Computed properties of GaAlB2P4 (Imm2)

This crystal was built from GaAlB2N4 (Imm2; itself made from BN by substitution) by replacing N by P.

Method
Structure relaxed by rev-vdW-DF2 in the program VASP.

Computing times, on virtual CPUs of a shared server
Method | k-points | One run
rev-vdW-DF2 (VASP) | 10×10×10 | 3 min on 8 CPUs
One run is the wall time to compute the 8-atom cell from scratch, at fixed geometry with those k-points, plus any analysis of its bands, orbitals and charges, which differs between methods.

A machine-learned potential finds that this structure, once disturbed, distorts and gains at least 579 meV per atom.

Properties
Property | rev-vdW-DF2
Volume per atom (Å³) | 20.10

Structure
data_GaAlB2P4
_symmetry_space_group_name_H-M 'Imm2'
_symmetry_Int_Tables_number 44
_cell_length_a 3.634
_cell_length_b 14.055
_cell_length_c 6.297
_cell_angle_alpha 90
_cell_angle_beta 90
_cell_angle_gamma 90
loop_
_atom_site_label
_atom_site_fract_x
_atom_site_fract_y
_atom_site_fract_z
B1 0 0.2501 0.9997
P1 0 0.2482 0.6664
P2 0 0.5 0.3346
P3 0 0 0.3326
Al1 0 0 0.6671
Ga1 0.5 0 0.1668

Al has 3 P at 2.10 to 2.11 Å; Ga has 3 P at 2.09 to 2.10 Å; B has 3 P at 2.10 Å.